Computed properties of Ag8Sb3As (P4mm)

Ag8Sb3As was modelled from Cu8Sb3As (P4mm; itself made from Cu2Sb by substitution) by replacing Cu by Ag.

VASP relaxed the cell in PBEsol, with PBE PAW potentials (As, Ag, Sb), a 500 eV cutoff, Gaussian smearing of 0.1 eV. A copy was also relaxed with the machine-learned potential SevenNet-l3i5.

Computing times, on virtual CPUs of a shared server
Method | k-points | One run
PBEsol (VASP) | 9×9×3 | 2.9 min on 2 CPUs
SevenNet-l3i5 | n/a | under 1 s on 1 CPU
One run is the wall time to compute the 12-atom cell from scratch, at fixed geometry with those k-points, plus any analysis of its bands, orbitals and charges, which differs between methods.

The density of states is a broadened average over interpolated bands, and can be 20% or more from the value at the Fermi level itself.

Formation energy (eV/atom): PBEsol gives 0.055, SevenNet-l3i5 gives 0.064
Volume per atom (Å³): PBEsol gives 19.70, SevenNet-l3i5 gives 21.01
Density of states within 0.4 eV of E_F (states/eV per atom): PBEsol gives 0.34

It has no band gap in PBEsol, and the states at the Fermi level are mainly Ag d and Sb p.

At 0 K, SevenNet-l3i5 finds a vibration that is very soft or unstable. In PBEsol it is unstable against its elements.

The crystal is tetragonal (P4mm). Its primitive cell in JSON:
{"lattice_angstrom": [[4.2068, 0.0, 0.0], [0.0, 4.2068, 0.0], [0.0, 0.0, 13.3549]], "species": ["Ag", "Ag", "Ag", "Ag", "Ag", "Ag", "Ag", "Ag", "As", "Sb", "Sb", "Sb"], "fractional": [[0.0, 0.5, 0.9931], [0.5, 0.0, 0.9931], [0.5, 0.5, 0.1397], [0.0, 0.0, 0.3562], [0.0, 0.5, 0.5028], [0.5, 0.0, 0.5028], [0.5, 0.5, 0.6565], [0.0, 0.0, 0.8524], [0.5, 0.5, 0.8568], [0.5, 0.5, 0.3477], [0.0, 0.0, 0.148], [0.0, 0.0, 0.6509]]}